Relaxed structures: KLaSn2S6

In KLaSn2S6, every S atom was replaced by Se or Te. Each began in the structure of KLaSn2S6, and the atoms and the lattice relaxed within its symmetry.

KLaSn2Se6 (P4/mmm), held on the lattice of KLaSn2S6, relaxed in PBEsol (VASP):
{"group": "P4/mmm", "cell": {"a": 4.892, "c": 10.227}, "sites": [["K", "1d", 0.5, 0.5, 0.5], ["La", "1c", 0.5, 0.5, 0], ["Se", "1a", 0, 0, 0], ["Se", "1b", 0, 0, 0.5], ["Se", "4i", 0, 0.5, 0.1875], ["Sn", "2g", 0, 0, 0.2611]]}
